Computed properties of Sr2SI2 (Ibam)

The starting structure is that of Ba2OI2 (Ibam), with Ba replaced by Sr and O replaced by S.

The geometry is from PBE (VASP, 450 eV cutoff) under symmetry constraints. Single-point runs followed with the hybrid HSE06@PBE (GPAW).

Computing times, on virtual CPUs of a shared server
Method | k-points | One run
PBE (VASP) | 4×4×4 | not given
GLLB-SC (GPAW) | 4×4×4 | 7.2 min on 2 CPUs
HSE06@PBE (GPAW) | 2×2×2 | 98 s on 4 CPUs
One run is the wall time to compute the 10-atom cell from scratch, at fixed geometry with those k-points, plus any analysis of its bands, orbitals and charges, which differs between methods.

A machine-learned potential finds that this structure, once disturbed, distorts and gains at least 32 meV per atom. Spin-orbit coupling is left out of the properties listed below, though the crystal holds I. The formation energy's elemental references include the I2 molecule and the S8 molecule.

The crystal is orthorhombic (Ibam). Its primitive cell in JSON:
{"lattice_angstrom": [[-4.1334, 6.3116, 3.912], [4.1334, -6.3116, 3.912], [4.1334, 6.3116, -3.912]], "species": ["S", "S", "Sr", "Sr", "Sr", "Sr", "I", "I", "I", "I"], "fractional": [[0.25, 0.75, 0.5], [0.75, 0.25, 0.5], [0.5918, 0.2072, 0.799], [0.4082, 0.7928, 0.201], [0.9082, 0.7072, 0.6154], [0.0918, 0.2928, 0.3846], [0.6515, 0.6105, 0.262], [0.1515, 0.8895, 0.0411], [0.8485, 0.1105, 0.9589], [0.3485, 0.3895, 0.738]]}

Method | Band gap (eV) | Formation energy (eV/atom) | Volume per atom (Å³) | Harmonic-mean electron mass (m_e)
PBE | 3.14 | −1.860 | 40.82 | 0.333
HSE06@PBE | 4.08 | n/a | n/a | n/a

In PBE the gap is nearly direct; the valence edge is mainly S p; the conduction edge is mainly I s and Sr s. Local-orbital LDA in the program SIESTA disagrees on the volume per atom, giving 34.97 Å³. GLLB-SC in the program GPAW disagrees on the band gap, giving 6.00 eV.

At 0 K, the machine-learned potential MACE-MPA-0 finds it unstable, with imaginary vibration at the zone centre (down to 26i cm⁻¹).